Pd5NiSi6 (C2/m)

Pd5NiSi6 was built from Co5NiSi6 (C2/m; itself made from CoSi by substitution) by replacing Co by Pd.

We optimised the atoms and lattice with plane-wave PBEsol in VASP, keeping the symmetry.

Computing times, on virtual CPUs of a shared Intel Xeon server
Method | k-points | One run
PBEsol (VASP) | 8×8×8 | 3 min on 4 CPUs
r2SCAN (VASP) | 8×8×8 | 7.4 min on 8 CPUs
One run is the wall time to compute the 12-atom cell from scratch, at fixed geometry with those k-points, plus any analysis of its bands, orbitals and charges, which differs between methods.

A machine-learned potential finds that this structure, once disturbed, distorts and gains at least 123 meV per atom. The properties listed below are for a state with no moment on Ni. The density of states is a broadened average over interpolated bands, and can be 20% or more from the value at the Fermi level itself.

Method | Formation energy (eV/atom) | Volume per atom (Å³) | Density of states within 0.4 eV of E_F (states/eV per atom)
PBEsol | −0.341 | 13.41 | 0.37

It has no band gap in PBEsol. The machine-learned potential MACE-MPA-0 has no result, as its cell changes shape by over a third as it relaxes.

The crystal is monoclinic (C2/m). Its primitive cell in POSCAR format:
Pd5NiSi6
1.0
0 -4.2426 0
-6.3637 2.1213 -0.0039
-2.1249 2.1213 -5.9622
Si Pd Ni
6 5 1
Direct
0.9216 0.0802 0.7629
0.2585 0.7609 0.7561
0.0784 0.9198 0.2371
0.5784 0.401 0.7558
0.4216 0.599 0.2442
0.7415 0.2391 0.2439
0.168 0.3351 0.0009
0.3335 0.1673 0.4996
0.832 0.6649 0.9991
0.6665 0.8327 0.5004
0 0.5 0.5
0.5 0 0